Relaxed structures: Cd4SeTe3

In Cd4SeTe3, one Te atom in 12 (site 1 of 3) was replaced by P, S or Bi. All runs used one cell of 32 atoms, in which the atoms and the lattice relaxed.

Cd4SeTe3 (P3m1), relaxed in PBE (Quantum ESPRESSO):
{"group": "P3m1", "cell": {"a": 4.612, "c": 15.088}, "sites": [["Cd", "1a", 0, 0, 0.239], ["Cd", "1a", 0, 0, 0.7538], ["Cd", "1c", "2/3", "1/3", 0.0109], ["Cd", "1c", "2/3", "1/3", 0.4967], ["Se", "1c", "2/3", "1/3", 0.1893], ["Te", "1a", 0, 0, 0.4297], ["Te", "1a", 0, 0, 0.9438], ["Te", "1c", "2/3", "1/3", 0.6867]]}

P substituting for Te (site 1 of 3) in Cd4SeTe3 (P3m1), 1 in 12, relaxed in PBE (Quantum ESPRESSO):
{"group": "P3m1", "cell": {"a": 9.129, "c": 15.069}, "sites": [["Cd", "1a", 0, 0, 0.2594], ["Cd", "1a", 0, 0, 0.7552], ["Cd", "1b", "1/3", "2/3", 0.0125], ["Cd", "1b", "1/3", "2/3", 0.4914], ["Cd", "3d", 0.2992, 0.1496, 0.4892], ["Cd", "3d", 0.3331, 0.1665, 0.015], ["Cd", "3d", 0.5007, 0.0013, 0.7523], ["Cd", "3d", 0.5008, 0.0017, 0.2413], ["P", "1a", 0, 0, 0.4287], ["Se", "1b", "1/3", "2/3", 0.1898], ["Se", "3d", 0.3304, 0.1652, 0.1917], ["Te", "1a", 0, 0, 0.9439], ["Te", "1b", "1/3", "2/3", 0.6833], ["Te", "3d", 0.3315, 0.1658, 0.6817], ["Te", "3d", 0.5006, 0.0011, 0.9423], ["Te", "3d", 0.5033, 0.0065, 0.4316]]}

S substituting for Te (site 1 of 3) in Cd4SeTe3 (P3m1), 1 in 12, relaxed in PBE (Quantum ESPRESSO):
{"group": "P3m1", "cell": {"a": 9.164, "c": 14.976}, "sites": [["Cd", "1a", 0, 0, 0.2535], ["Cd", "1a", 0, 0, 0.7557], ["Cd", "1b", "1/3", "2/3", 0.0071], ["Cd", "1b", "1/3", "2/3", 0.4963], ["Cd", "3d", 0.0024, 0.5012, 0.2401], ["Cd", "3d", 0.3107, 0.1553, 0.4901], ["Cd", "3d", 0.3322, 0.1661, 0.0145], ["Cd", "3d", 0.5015, 0.003, 0.7513], ["S", "1a", 0, 0, 0.4302], ["Se", "1b", "1/3", "2/3", 0.1868], ["Se", "3d", 0.3298, 0.1649, 0.194], ["Te", "1a", 0, 0, 0.9454], ["Te", "1b", "1/3", "2/3", 0.6872], ["Te", "3d", 0.3295, 0.1648, 0.6821], ["Te", "3d", 0.5008, 0.0016, 0.4308], ["Te", "3d", 0.5016, 0.0033, 0.9431]]}

Bi substituting for Te (site 1 of 3) in Cd4SeTe3 (P3m1), 1 in 12, spin-polarized, relaxed in PBE (Quantum ESPRESSO):
{"group": "P3m1", "cell": {"a": 9.202, "c": 15.221}, "sites": [["Bi", "1a", 0, 0, 0.4258], ["Cd", "1a", 0, 0, 0.2371], ["Cd", "1a", 0, 0, 0.7548], ["Cd", "1b", "1/3", "2/3", 0.0143], ["Cd", "1b", "1/3", "2/3", 0.4943], ["Cd", "3d", 0.0033, 0.5017, 0.7556], ["Cd", "3d", 0.333, 0.1665, 0.5012], ["Cd", "3d", 0.3348, 0.1674, 0.0097], ["Cd", "3d", 0.5015, 0.0029, 0.2379], ["Se", "1b", "1/3", "2/3", 0.1909], ["Se", "3d", 0.3358, 0.1679, 0.1861], ["Te", "1a", 0, 0, 0.9433], ["Te", "1b", "1/3", "2/3", 0.684], ["Te", "3d", 0.0024, 0.5012, 0.9434], ["Te", "3d", 0.3353, 0.1676, 0.689], ["Te", "3d", 0.501, 0.002, 0.4289]]}
